Monoclinic Pd6BiSb3Se4 from first principles

This crystal was modelled from Pd3Bi2Se2 (C2/m) by replacing 75% of the Bi by Sb in an ordered pattern.

How was it computed?
Structure relaxed by PBE in the program VASP. Relaxed separately: the machine-learned potential PET-OMAD-S.

Computing times, on virtual CPUs of a shared server
Method | k-points | One run
PBE (VASP) | 5×5×5 | 5.7 min on 2 CPUs
r2SCAN (VASP) | 5×5×5 | 2.7 min on 8 CPUs
PET-OMAD-S | n/a | under 1 s on 1 CPU
One run is the wall time to compute the 14-atom cell from scratch, at fixed geometry with those k-points, plus any analysis of its bands, orbitals and charges, which differs between methods.

The density of states is a broadened average over interpolated bands, and can be 20% or more from the value at the Fermi level itself.

Where are the atoms?
data_Pd6BiSb3Se4
_symmetry_space_group_name_H-M 'Cm'
_symmetry_Int_Tables_number 8
_cell_length_a 11.887
_cell_length_b 8.427
_cell_length_c 8.384
_cell_angle_alpha 90
_cell_angle_beta 133.61
_cell_angle_gamma 90
loop_
_atom_site_label
_atom_site_fract_x
_atom_site_fract_y
_atom_site_fract_z
Se1 0.0331 0.2948 0.8277
Se2 0.469 0.2048 0.1746
Pd1 0.2498 0.2436 0.5044
Pd2 0.038 0 0.8306
Pd3 0.9702 0 0.1756
Pd4 0.0027 0.2985 0.5028
Sb1 0.2527 0 0.2741
Sb2 0.7547 0 0.7299
Sb3 0.1802 0 0.6639
Bi1 0.7949 0 0.3067

What is known of its stability?
At 0 K, PET-OMAD-S finds no imaginary vibration at the zone centre. Its PBE energy of mixing from Pd3Bi2Se2 and Pd3Sb2Se2 in the C2/m structure is −9 meV/atom.

What does the calculation predict?
Method | Formation energy (eV/atom) | Volume per atom (Å³) | Bulk modulus (GPa) | Density of states within 0.4 eV of E_F (states/eV per atom)
PBE | −0.361 | 21.72 | n/a | 0.34
PET-OMAD-S | −0.376 | 20.42 | 70 | n/a

It has no band gap in PBE.